Relaxed structures: Co2FeSi

In Co2FeSi, one Fe atom in 8 was replaced by Ga, As or In. All runs used one cell of 32 atoms, in which the atoms and the lattice relaxed.

Ga substituting for Fe in Co2FeSi (Fm-3m), 1 in 8, spin-polarized, relaxed in r2SCAN:
{"group": "Fm-3m", "cell": {"a": 11.199}, "sites": [["Co", "32f", 0.1248, 0.1248, 0.3752], ["Co", "32f", 0.1262, 0.1262, 0.1262], ["Fe", "4b", 0, 0, 0.5], ["Fe", "24d", 0, 0.25, 0.25], ["Ga", "4a", 0, 0, 0], ["Si", "8c", 0.25, 0.25, 0.25], ["Si", "24e", 0, 0, 0.2503]]}

Ga substituting for Fe in Co2FeSi (Fm-3m), 1 in 8, spin-polarized, relaxed in PBEsol:
{"group": "Fm-3m", "cell": {"a": 11.115}, "sites": [["Co", "32f", 0.1251, 0.1251, 0.3749], ["Co", "32f", 0.1256, 0.1256, 0.1256], ["Fe", "4b", 0, 0, 0.5], ["Fe", "24d", 0, 0.25, 0.25], ["Ga", "4a", 0, 0, 0], ["Si", "8c", 0.25, 0.25, 0.25], ["Si", "24e", 0, 0, 0.2521]]}

As substituting for Fe in Co2FeSi (Fm-3m), 1 in 8, spin-polarized, relaxed in r2SCAN:
{"group": "Fm-3m", "cell": {"a": 11.234}, "sites": [["As", "4a", 0, 0, 0], ["Co", "32f", 0.1247, 0.1247, 0.1247], ["Co", "32f", 0.1252, 0.1252, 0.3748], ["Fe", "4b", 0, 0, 0.5], ["Fe", "24d", 0, 0.25, 0.25], ["Si", "8c", 0.25, 0.25, 0.25], ["Si", "24e", 0, 0, 0.2555]]}

As substituting for Fe in Co2FeSi (Fm-3m), 1 in 8, spin-polarized, relaxed in PBEsol:
{"group": "Fm-3m", "cell": {"a": 11.129}, "sites": [["As", "4a", 0, 0, 0], ["Co", "32f", 0.1234, 0.1234, 0.1234], ["Co", "32f", 0.1262, 0.1262, 0.3738], ["Fe", "4b", 0, 0, 0.5], ["Fe", "24d", 0, 0.25, 0.25], ["Si", "8c", 0.25, 0.25, 0.25], ["Si", "24e", 0, 0, 0.2576]]}

In substituting for Fe in Co2FeSi (Fm-3m), 1 in 8, spin-polarized, relaxed in r2SCAN:
{"group": "Fm-3m", "cell": {"a": 11.271}, "sites": [["Co", "32f", 0.1246, 0.1246, 0.3754], ["Co", "32f", 0.1293, 0.1293, 0.1293], ["Fe", "4b", 0, 0, 0.5], ["Fe", "24d", 0, 0.25, 0.25], ["In", "4a", 0, 0, 0], ["Si", "8c", 0.25, 0.25, 0.25], ["Si", "24e", 0, 0, 0.2531]]}

In substituting for Fe in Co2FeSi (Fm-3m), 1 in 8, spin-polarized, relaxed in PBEsol:
{"group": "Fm-3m", "cell": {"a": 11.187}, "sites": [["Co", "32f", 0.1248, 0.1248, 0.3752], ["Co", "32f", 0.1296, 0.1296, 0.1296], ["Fe", "4b", 0, 0, 0.5], ["Fe", "24d", 0, 0.25, 0.25], ["In", "4a", 0, 0, 0], ["Si", "8c", 0.25, 0.25, 0.25], ["Si", "24e", 0, 0, 0.254]]}
